Relaxed structures: Ag9ZnAl2

In Ag9ZnAl2, one Ag atom in 18 (site 3 of 4) was replaced by Cu, Pd or Pt. All runs used one cell of 24 atoms, in which the atoms and the lattice relaxed.

Ag9ZnAl2 (P4/mmm), relaxed in r2SCAN (doubtful: the k-mesh, or the interpolation on it, may be too coarse):
{"group": "P4/mmm", "cell": {"a": 4.095, "c": 11.881}, "sites": [["Ag", "1a", 0, 0, 0], ["Ag", "2e", 0, 0.5, 0.5], ["Ag", "2g", 0, 0, 0.3331], ["Ag", "4i", 0, 0.5, 0.1666], ["Al", "2h", 0.5, 0.5, 0.3332], ["Zn", "1c", 0.5, 0.5, 0]]}

Ag9ZnAl2 (P4/mmm), relaxed in PBEsol (doubtful: the k-mesh, or the interpolation on it, may be too coarse):
{"group": "P4/mmm", "cell": {"a": 4.054, "c": 11.793}, "sites": [["Ag", "1a", 0, 0, 0], ["Ag", "2e", 0, 0.5, 0.5], ["Ag", "2g", 0, 0, 0.333], ["Ag", "4i", 0, 0.5, 0.1664], ["Al", "2h", 0.5, 0.5, 0.3327], ["Zn", "1c", 0.5, 0.5, 0]]}

Ag9ZnAl2 (P4/mmm), relaxed in HSE06 (doubtful: the k-mesh, or the interpolation on it, may be too coarse):
{"group": "P4/mmm", "cell": {"a": 4.122, "c": 11.975}, "sites": [["Ag", "1a", 0, 0, 0], ["Ag", "2e", 0, 0.5, 0.5], ["Ag", "2g", 0, 0, 0.3335], ["Ag", "4i", 0, 0.5, 0.1675], ["Al", "2h", 0.5, 0.5, 0.3336], ["Zn", "1c", 0.5, 0.5, 0]]}

Cu substituting for Ag (site 3 of 4) in Ag9ZnAl2 (P4/mmm), 1 in 18, relaxed in r2SCAN (doubtful: the k-mesh, or the interpolation on it, may be too coarse):
{"group": "I4mm", "cell": {"a": 5.765, "c": 23.621}, "sites": [["Ag", "2a", 0, 0, 0.0004], ["Ag", "2a", 0, 0, 0.333], ["Ag", "2a", 0, 0, 0.502], ["Ag", "2a", 0, 0, 0.6665], ["Ag", "2a", 0, 0, 0.8315], ["Ag", "8c", 0.2461, 0.2461, 0.0858], ["Ag", "8c", 0.2463, 0.2463, 0.2475], ["Ag", "8c", 0.25, 0.25, 0.4167], ["Al", "4b", 0, 0.5, 0.1665], ["Al", "4b", 0, 0.5, 0.3323], ["Cu", "2a", 0, 0, 0.1666], ["Zn", "4b", 0, 0.5, 0.0011]]}

Cu substituting for Ag (site 3 of 4) in Ag9ZnAl2 (P4/mmm), 1 in 18, relaxed in PBEsol (doubtful: the k-mesh, or the interpolation on it, may be too coarse):
{"group": "I4mm", "cell": {"a": 5.712, "c": 23.431}, "sites": [["Ag", "2a", 0, 0, 0.0004], ["Ag", "2a", 0, 0, 0.333], ["Ag", "2a", 0, 0, 0.5019], ["Ag", "2a", 0, 0, 0.6664], ["Ag", "2a", 0, 0, 0.8317], ["Ag", "8c", 0.2464, 0.2464, 0.0856], ["Ag", "8c", 0.2465, 0.2465, 0.2476], ["Ag", "8c", 0.25, 0.25, 0.4168], ["Al", "4b", 0, 0.5, 0.1663], ["Al", "4b", 0, 0.5, 0.3327], ["Cu", "2a", 0, 0, 0.1665], ["Zn", "4b", 0, 0.5, 0.001]]}

Cu substituting for Ag (site 3 of 4) in Ag9ZnAl2 (P4/mmm), 1 in 18, relaxed in HSE06 (doubtful: the k-mesh, or the interpolation on it, may be too coarse):
{"group": "I4mm", "cell": {"a": 5.808, "c": 23.793}, "sites": [["Ag", "2a", 0, 0, 0.0004], ["Ag", "2a", 0, 0, 0.3327], ["Ag", "2a", 0, 0, 0.5018], ["Ag", "2a", 0, 0, 0.6667], ["Ag", "2a", 0, 0, 0.8314], ["Ag", "8c", 0.2464, 0.2464, 0.0862], ["Ag", "8c", 0.2466, 0.2466, 0.2476], ["Ag", "8c", 0.25, 0.25, 0.9163], ["Al", "4b", 0, 0.5, 0.1668], ["Al", "4b", 0, 0.5, 0.3321], ["Cu", "2a", 0, 0, 0.1669], ["Zn", "4b", 0, 0.5, 0.0011]]}

Pd substituting for Ag (site 3 of 4) in Ag9ZnAl2 (P4/mmm), 1 in 18, relaxed in r2SCAN (doubtful: the k-mesh, or the interpolation on it, may be too coarse):
{"group": "I4mm", "cell": {"a": 5.66, "c": 24.65}, "sites": [["Ag", "2a", 0, 0, 0.0005], ["Ag", "2a", 0, 0, 0.3331], ["Ag", "2a", 0, 0, 0.5009], ["Ag", "2a", 0, 0, 0.6665], ["Ag", "2a", 0, 0, 0.8325], ["Ag", "8c", 0.249, 0.249, 0.2495], ["Ag", "8c", 0.2492, 0.2492, 0.0837], ["Ag", "8c", 0.2499, 0.2499, 0.9167], ["Al", "4b", 0, 0.5, 0.1665], ["Al", "4b", 0, 0.5, 0.3338], ["Pd", "2a", 0, 0, 0.1663], ["Zn", "4b", 0, 0.5, 0.4998]]}

Pd substituting for Ag (site 3 of 4) in Ag9ZnAl2 (P4/mmm), 1 in 18, relaxed in PBEsol (doubtful: the k-mesh, or the interpolation on it, may be too coarse):
{"group": "I4mm", "cell": {"a": 5.617, "c": 24.355}, "sites": [["Ag", "2a", 0, 0, 0.0005], ["Ag", "2a", 0, 0, 0.3331], ["Ag", "2a", 0, 0, 0.5009], ["Ag", "2a", 0, 0, 0.6665], ["Ag", "2a", 0, 0, 0.8326], ["Ag", "8c", 0.249, 0.249, 0.2495], ["Ag", "8c", 0.2492, 0.2492, 0.0836], ["Ag", "8c", 0.2499, 0.2499, 0.9168], ["Al", "4b", 0, 0.5, 0.1663], ["Al", "4b", 0, 0.5, 0.3339], ["Pd", "2a", 0, 0, 0.1664], ["Zn", "4b", 0, 0.5, 0.4998]]}

Pd substituting for Ag (site 3 of 4) in Ag9ZnAl2 (P4/mmm), 1 in 18, relaxed in HSE06 (doubtful: the k-mesh, or the interpolation on it, may be too coarse):
{"group": "I4mm", "cell": {"a": 5.689, "c": 24.904}, "sites": [["Ag", "2a", 0, 0, 0.0006], ["Ag", "2a", 0, 0, 0.3328], ["Ag", "2a", 0, 0, 0.5009], ["Ag", "2a", 0, 0, 0.6667], ["Ag", "2a", 0, 0, 0.8323], ["Ag", "8c", 0.2489, 0.2489, 0.2494], ["Ag", "8c", 0.2492, 0.2492, 0.0842], ["Ag", "8c", 0.2499, 0.2499, 0.9164], ["Al", "4b", 0, 0.5, 0.1666], ["Al", "4b", 0, 0.5, 0.3337], ["Pd", "2a", 0, 0, 0.1665], ["Zn", "4b", 0, 0.5, 0.4998]]}

Pt substituting for Ag (site 3 of 4) in Ag9ZnAl2 (P4/mmm), 1 in 18, relaxed in r2SCAN (doubtful: the k-mesh, or the interpolation on it, may be too coarse):
{"group": "I4mm", "cell": {"a": 5.624, "c": 24.954}, "sites": [["Ag", "2a", 0, 0, 0.0004], ["Ag", "2a", 0, 0, 0.3332], ["Ag", "2a", 0, 0, 0.5012], ["Ag", "2a", 0, 0, 0.6666], ["Ag", "2a", 0, 0, 0.8323], ["Ag", "8c", 0.2492, 0.2492, 0.2498], ["Ag", "8c", 0.2495, 0.2495, 0.0835], ["Ag", "8c", 0.2499, 0.2499, 0.9167], ["Al", "4b", 0, 0.5, 0.1667], ["Al", "4b", 0, 0.5, 0.334], ["Pt", "2a", 0, 0, 0.1662], ["Zn", "4b", 0, 0.5, 0.4994]]}

Pt substituting for Ag (site 3 of 4) in Ag9ZnAl2 (P4/mmm), 1 in 18, relaxed in PBEsol (doubtful: the k-mesh, or the interpolation on it, may be too coarse):
{"group": "I4mm", "cell": {"a": 5.595, "c": 24.552}, "sites": [["Ag", "2a", 0, 0, 0.0004], ["Ag", "2a", 0, 0, 0.3332], ["Ag", "2a", 0, 0, 0.5011], ["Ag", "2a", 0, 0, 0.6666], ["Ag", "2a", 0, 0, 0.8323], ["Ag", "8c", 0.2491, 0.2491, 0.2498], ["Ag", "8c", 0.2495, 0.2495, 0.0834], ["Ag", "8c", 0.2499, 0.2499, 0.9168], ["Al", "4b", 0, 0.5, 0.1665], ["Al", "4b", 0, 0.5, 0.3342], ["Pt", "2a", 0, 0, 0.1663], ["Zn", "4b", 0, 0.5, 0.4994]]}

Pt substituting for Ag (site 3 of 4) in Ag9ZnAl2 (P4/mmm), 1 in 18, relaxed in HSE06 (doubtful: the k-mesh, or the interpolation on it, may be too coarse):
{"group": "I4mm", "cell": {"a": 5.642, "c": 25.264}, "sites": [["Ag", "2a", 0, 0, 0.0005], ["Ag", "2a", 0, 0, 0.3329], ["Ag", "2a", 0, 0, 0.5014], ["Ag", "2a", 0, 0, 0.6667], ["Ag", "2a", 0, 0, 0.8319], ["Ag", "8c", 0.2489, 0.2489, 0.2496], ["Ag", "8c", 0.2492, 0.2492, 0.0841], ["Ag", "8c", 0.2499, 0.2499, 0.9163], ["Al", "4b", 0, 0.5, 0.1669], ["Al", "4b", 0, 0.5, 0.3339], ["Pt", "2a", 0, 0, 0.1664], ["Zn", "4b", 0, 0.5, 0.4993]]}
